Relaxed structures: CoNiTe2O2

Biaxial strain was applied to CoNiTe2O2 in the (001) plane. Positive strain is tensile. The atoms and the rest of the lattice relaxed, so that the only stress is the imposed one.

CoNiTe2O2 (P4mm), -2.4% biaxial strain in the (001) plane, spin-polarized, relaxed in PBEsol:
{"group": "P4mm", "cell": {"a": 3.606, "c": 7.86}, "sites": [["Co", "1b", 0.5, 0.5, 0.0656], ["Ni", "1a", 0, 0, 0.9354], ["O", "2c", 0, 0.5, 0.0045], ["Te", "1a", 0, 0, 0.6179], ["Te", "1b", 0.5, 0.5, 0.372]]}

CoNiTe2O2 (P4mm), -1.2% biaxial strain in the (001) plane, spin-polarized, relaxed in PBEsol:
{"group": "P4mm", "cell": {"a": 3.65, "c": 7.734}, "sites": [["Co", "1b", 0.5, 0.5, 0.0642], ["Ni", "1a", 0, 0, 0.9382], ["O", "2c", 0, 0.5, 0.0038], ["Te", "1a", 0, 0, 0.6143], ["Te", "1b", 0.5, 0.5, 0.3757]]}

CoNiTe2O2 (P4mm), -1.2% biaxial strain in the (001) plane, spin-polarized, relaxed in r2SCAN (doubtful):
{"group": "P4mm", "cell": {"a": 3.681, "c": 7.968}, "sites": [["Co", "1b", 0.5, 0.5, 0.0624], ["Ni", "1a", 0, 0, 0.936], ["O", "2c", 0, 0.5, 0.0005], ["Te", "1a", 0, 0, 0.617], ["Te", "1b", 0.5, 0.5, 0.3836]]}

CoNiTe2O2 (P4mm), +1.2% biaxial strain in the (001) plane, spin-polarized, relaxed in PBEsol:
{"group": "P4mm", "cell": {"a": 3.739, "c": 7.494}, "sites": [["Co", "1b", 0.5, 0.5, 0.0617], ["Ni", "1a", 0, 0, 0.9423], ["O", "2c", 0, 0.5, 0.003], ["Te", "1a", 0, 0, 0.6067], ["Te", "1b", 0.5, 0.5, 0.3833]]}

CoNiTe2O2 (P4mm), +1.2% biaxial strain in the (001) plane, spin-polarized, relaxed in r2SCAN (doubtful):
{"group": "P4mm", "cell": {"a": 3.771, "c": 7.52}, "sites": [["Co", "1b", 0.5, 0.5, 0.0608], ["Ni", "1a", 0, 0, 0.9375], ["O", "2c", 0, 0.5, 0.9993], ["Te", "1a", 0, 0, 0.5977], ["Te", "1b", 0.5, 0.5, 0.4053]]}

CoNiTe2O2 (P4mm), +2.4% biaxial strain in the (001) plane, spin-polarized, relaxed in PBEsol:
{"group": "P4mm", "cell": {"a": 3.784, "c": 7.371}, "sites": [["Co", "1b", 0.5, 0.5, 0.0611], ["Ni", "1a", 0, 0, 0.9436], ["O", "2c", 0, 0.5, 0.0028], ["Te", "1a", 0, 0, 0.6024], ["Te", "1b", 0.5, 0.5, 0.3873]]}

CoNiTe2O2 (P4mm), +2.4% biaxial strain in the (001) plane, spin-polarized, relaxed in r2SCAN (doubtful):
{"group": "P4mm", "cell": {"a": 3.816, "c": 7.211}, "sites": [["Co", "1b", 0.5, 0.5, 0.0582], ["Ni", "1a", 0, 0, 0.9294], ["O", "2c", 0, 0.5, 0.0044], ["Te", "1a", 0, 0, 0.5749], ["Te", "1b", 0.5, 0.5, 0.4287]]}

CoNiTe2O2 (P4mm), +2.4% biaxial strain in the (001) plane, other dimensions held, spin-polarized, relaxed in PBEsol:
{"group": "P4mm", "cell": {"a": 3.784, "c": 7.612}, "sites": [["Co", "1b", 0.5, 0.5, 0.0617], ["Ni", "1a", 0, 0, 0.9434], ["O", "2c", 0, 0.5, 0.0033], ["Te", "1a", 0, 0, 0.607], ["Te", "1b", 0.5, 0.5, 0.3813]]}

CoNiTe2O2 (P4mm), +2.4% biaxial strain in the (001) plane, other dimensions held, spin-polarized, relaxed in r2SCAN (doubtful):
{"group": "P4mm", "cell": {"a": 3.816, "c": 7.778}, "sites": [["Co", "1b", 0.5, 0.5, 0.0579], ["Ni", "1a", 0, 0, 0.939], ["O", "2c", 0, 0.5, 0.9989], ["Te", "1a", 0, 0, 0.6005], ["Te", "1b", 0.5, 0.5, 0.4047]]}
